Relaxed structures: Cs2PbCrCl6

In Cs2PbCrCl6, one Pb atom in 4 was replaced by Sn, Au or Bi. All runs used one cell of 40 atoms, in which the atoms and the lattice relaxed.

Cs2PbCrCl6 (I4/m), spin-polarized, relaxed in PBEsol:
{"group": "I4/m", "cell": {"a": 7.448, "c": 10.506}, "sites": [["Cl", "4e", 0, 0, 0.269], ["Cl", "8h", 0.2309, 0.2323, 0.5], ["Cr", "2b", 0, 0, 0.5], ["Cs", "4d", 0, 0.5, 0.25], ["Pb", "2a", 0, 0, 0]]}

Sn substituting for Pb in Cs2PbCrCl6 (I4/m), 1 in 4, spin-polarized, relaxed in PBEsol:
{"group": "I4/m", "cell": {"a": 10.51, "c": 20.967}, "sites": [["Cl", "4e", 0, 0, 0.1325], ["Cl", "4e", 0, 0, 0.3653], ["Cl", "8g", 0, 0.5, 0.1153], ["Cl", "8h", 0.0001, 0.2649, 0], ["Cl", "8h", 0.0001, 0.2689, 0.5], ["Cl", "16i", 0.0003, 0.7685, 0.2491], ["Cr", "4c", 0, 0.5, 0], ["Cr", "4e", 0, 0, 0.249], ["Cs", "16i", 0.2491, 0.2491, 0.1244], ["Pb", "2b", 0, 0, 0.5], ["Pb", "4d", 0, 0.5, 0.25], ["Sn", "2a", 0, 0, 0]]}

Au substituting for Pb in Cs2PbCrCl6 (I4/m), 1 in 4, spin-polarized, relaxed in PBEsol:
{"group": "I4/m", "cell": {"a": 10.497, "c": 20.764}, "sites": [["Au", "2a", 0, 0, 0], ["Cl", "4e", 0, 0, 0.1152], ["Cl", "4e", 0, 0, 0.3647], ["Cl", "8g", 0, 0.5, 0.116], ["Cl", "8h", 0, 0.7209, 0], ["Cl", "8h", 0, 0.2689, 0.5], ["Cl", "16i", 0.0001, 0.7711, 0.2433], ["Cr", "4c", 0, 0.5, 0], ["Cr", "4e", 0, 0, 0.2455], ["Cs", "16i", 0.2426, 0.2427, 0.1187], ["Pb", "2b", 0, 0, 0.5], ["Pb", "4d", 0, 0.5, 0.25]]}

Bi substituting for Pb in Cs2PbCrCl6 (I4/m), 1 in 4, spin-polarized, relaxed in PBEsol:
{"group": "I4/m", "cell": {"a": 10.527, "c": 21.051}, "sites": [["Bi", "2a", 0, 0, 0], ["Cl", "4e", 0, 0, 0.1314], ["Cl", "4e", 0, 0, 0.3659], ["Cl", "8g", 0, 0.5, 0.1153], ["Cl", "8h", 0.0002, 0.2615, 0], ["Cl", "8h", 0.0002, 0.2692, 0.5], ["Cl", "16i", 0.0004, 0.7685, 0.2484], ["Cr", "4c", 0, 0.5, 0], ["Cr", "4e", 0, 0, 0.2491], ["Cs", "16i", 0.2481, 0.7519, 0.374], ["Pb", "2b", 0, 0, 0.5], ["Pb", "4d", 0, 0.5, 0.25]]}
